Relaxed structures: FeSi2

Films of FeSi2 with (111) faces were cut to different thicknesses. Each has the bulk's composition, and bare surfaces. The in-plane lattice was held at the bulk's, and all atoms relaxed.

The (111) surface of FeSi2 (Fm-3m), 6.2 Å film, spin-polarized, relaxed in PBE (Quantum ESPRESSO):
6
Lattice="3.8094 0 0 -1.9047 3.2991 0 0 0 17.6658" pbc="T T F"
Si 0 0 6.661
Fe 0 2.199 7.263
Si 1.905 1.1 8.101
Si 0 2.199 9.565
Fe 1.905 1.1 10.402
Si 0 0 11.005

The (111) surface of FeSi2 (Fm-3m), 9.3 Å film, spin-polarized, relaxed in PBE (Quantum ESPRESSO):
9
Lattice="3.8094 0 0 -1.9047 3.2991 0 0 0 20.7763" pbc="T T F"
Si 0 0 6.726
Fe 0 2.199 7.305
Si 1.905 1.1 8.068
Si 0 2.199 9.64
Fe 1.905 1.1 10.388
Si 0 0 11.136
Si 1.905 1.1 12.708
Fe 0 0 13.471
Si 0 2.199 14.05

The (111) surface of FeSi2 (Fm-3m), 12.4 Å film, spin-polarized, relaxed in PBE (Quantum ESPRESSO):
12
Lattice="3.8094 0 0 -1.9047 3.2991 0 0 0 23.8868" pbc="T T F"
Si 0 0 6.695
Fe 0 2.199 7.309
Si 1.905 1.1 8.11
Si 0 2.199 9.611
Fe 1.905 1.1 10.44
Si 0 0 11.095
Si 1.905 1.1 12.791
Fe 0 0 13.447
Si 0 2.199 14.276
Si 0 0 15.777
Fe 0 2.199 16.578
Si 1.905 1.1 17.191

The (111) surface of FeSi2 (Fm-3m), 15.6 Å film, spin-polarized, relaxed in PBE (Quantum ESPRESSO):
15
Lattice="3.8094 0 0 -1.9047 3.2991 0 0 0 26.9973" pbc="T T F"
Si 0 0 6.712
Fe 0 2.199 7.297
Si 1.905 1.1 8.097
Si 0 2.199 9.624
Fe 1.905 1.1 10.41
Si 0 0 11.154
Si 1.905 1.1 12.745
Fe 0 0 13.499
Si 0 2.199 14.252
Si 0 0 15.843
Fe 0 2.199 16.587
Si 1.905 1.1 17.373
Si 0 2.199 18.9
Fe 1.905 1.1 19.7
Si 0 0 20.285
